Relaxed structures: Zr6AuSn2

One point defect at a time was put into Zr6AuSn2: Zr vacancy (13-fold site); Sn-on-Zr antisite (4-fold site). The perfect cell has 27 atoms. Its lattice was held, and the atoms relaxed.

Zr6AuSn2 (P31m), relaxed in r2SCAN:
{"group": "P31m", "cell": {"a": 7.933, "c": 3.708}, "sites": [["Au", "1a", 0, 0, 0.0001], ["Sn", "2b", "1/3", "2/3", 0.4999], ["Zr", "3c", 0, 0.4023, 0], ["Zr", "3c", 0, 0.7421, 0.5]]}

Zr6AuSn2 (started in P31m), relaxed in PBEsol:
{"group": "P-62m", "cell": {"a": 7.866, "c": 3.654}, "sites": [["Au", "1b", 0, 0, 0.5], ["Sn", "2c", "1/3", "2/3", 0], ["Zr", "3f", 0, 0.2599, 0], ["Zr", "3g", 0, 0.5984, 0.5]]}

A neutral Zr vacancy (13-fold site) in Zr6AuSn2 (P31m), 27-atom cell, relaxed in r2SCAN:
26
Lattice="7.9327 0 3.7084 -3.9664 6.87 3.7084 -3.9664 -6.87 3.7084" pbc="T T T"
Zr -1.002 -1.757 1.834
Zr 2.023 -0.01 1.834
Zr -1.02 1.767 1.809
Zr -3.104 0.091 3.646
Zr 1.473 2.733 3.646
Zr 1.609 -2.786 3.67
Au 0.015 -0.026 3.747
Zr -2.349 4.069 3.734
Zr -2.276 -4.146 3.758
Zr 4.729 -0.102 3.758
Sn -3.997 -2.262 5.441
Sn 3.957 2.33 5.441
Zr -5.867 0.008 5.509
Zr 2.926 5.085 5.509
Zr 2.919 -5.056 5.605
Zr -1.029 1.783 5.575
Sn -3.964 2.295 5.555
Sn -0.006 4.58 5.555
Sn 0.027 -4.582 5.676
Sn 3.954 -2.314 5.676
Zr -1.014 -1.77 5.655
Zr 2.04 -0.006 5.655
Zr -3.221 0.012 7.419
Zr 1.6 2.795 7.419
Au -0.024 0.041 7.461
Au 0.009 -0.016 11.061

A neutral Zr vacancy (13-fold site) in Zr6AuSn2 (P31m), 27-atom cell, relaxed in PBEsol:
26
Lattice="7.8659 0 3.6544 -3.9329 6.812 3.6544 -3.9329 -6.812 3.6544" pbc="T T T"
Zr -1 -1.753 1.811
Zr 2.019 -0.01 1.811
Zr -1.015 1.757 1.775
Zr 1.591 -2.756 3.637
Zr -3.073 0.094 3.594
Zr 1.455 2.709 3.594
Zr -2.259 -4.12 3.698
Zr 4.698 -0.103 3.698
Au 0.013 -0.023 3.697
Zr -2.334 4.042 3.661
Sn -3.967 -2.247 5.353
Zr -5.797 0.013 5.424
Sn 3.929 2.312 5.353
Zr 2.887 5.027 5.424
Zr 2.889 -5.003 5.526
Zr -1.029 1.783 5.498
Sn -3.926 2.281 5.474
Sn -0.012 4.54 5.474
Sn 0.028 -4.539 5.604
Sn 3.917 -2.294 5.604
Zr -1.019 -1.774 5.575
Zr 2.045 -0.004 5.575
Zr -3.195 0.013 7.314
Au -0.024 0.041 7.35
Zr 1.587 2.774 7.314
Au 0.015 -0.025 10.897

A neutral Sn-on-Zr antisite (4-fold site) in Zr6AuSn2 (P31m), 27-atom cell, relaxed in r2SCAN:
27
Lattice="7.9327 0 3.7084 -3.9664 6.87 3.7084 -3.9664 -6.87 3.7084" pbc="T T T"
Zr -1.028 -1.792 1.857
Zr 2.066 -0.006 1.857
Sn -1.012 1.752 1.855
Zr -2.361 4.089 3.649
Zr -2.358 -4.112 3.735
Zr 1.603 -2.777 3.728
Zr -3.185 0.034 3.671
Au 0.021 -0.036 3.713
Zr 4.74 -0.014 3.735
Zr 1.563 2.775 3.671
Au -3.948 6.837 3.715
Sn -3.939 -2.182 5.545
Zr -1.014 1.756 5.545
Sn 3.859 2.32 5.545
Zr 2.957 -5.122 5.581
Sn 0.017 -4.587 5.593
Sn 3.964 -2.308 5.593
Zr -1.027 -1.785 5.564
Zr -5.89 0.008 5.559
Zr 2.059 -0.003 5.564
Sn -3.953 2.298 5.551
Sn -0.014 4.572 5.551
Zr 2.938 5.105 5.559
Zr -3.188 0.025 7.427
Au -0.002 0.004 7.408
Zr 1.572 2.773 7.427
Zr 1.589 -2.753 7.454

A neutral Sn-on-Zr antisite (4-fold site) in Zr6AuSn2 (P31m), 27-atom cell, relaxed in PBEsol:
27
Lattice="7.8659 0 3.6544 -3.9329 6.812 3.6544 -3.9329 -6.812 3.6544" pbc="T T T"
Zr -1.027 -1.789 1.831
Zr 2.063 -0.005 1.831
Sn -1.013 1.755 1.828
Zr -3.15 0.029 3.618
Zr 1.55 2.743 3.618
Zr -2.349 4.068 3.597
Zr -2.337 -4.084 3.681
Zr 1.588 -2.751 3.674
Au 0.022 -0.038 3.658
Zr 4.705 -0.018 3.681
Au -3.913 6.778 3.664
Zr 2.926 -5.068 5.505
Sn 0.018 -4.549 5.513
Sn 3.93 -2.29 5.513
Sn -3.91 -2.17 5.466
Zr -1.027 -1.782 5.481
Zr -5.828 0.01 5.478
Zr 2.057 -0.002 5.481
Zr -1.012 1.753 5.457
Sn -3.919 2.278 5.468
Sn 3.834 2.301 5.466
Sn -0.013 4.534 5.468
Zr 2.905 5.052 5.478
Zr 1.57 -2.719 7.345
Zr -3.153 0.028 7.318
Au -0.003 0.004 7.297
Zr 1.553 2.744 7.318
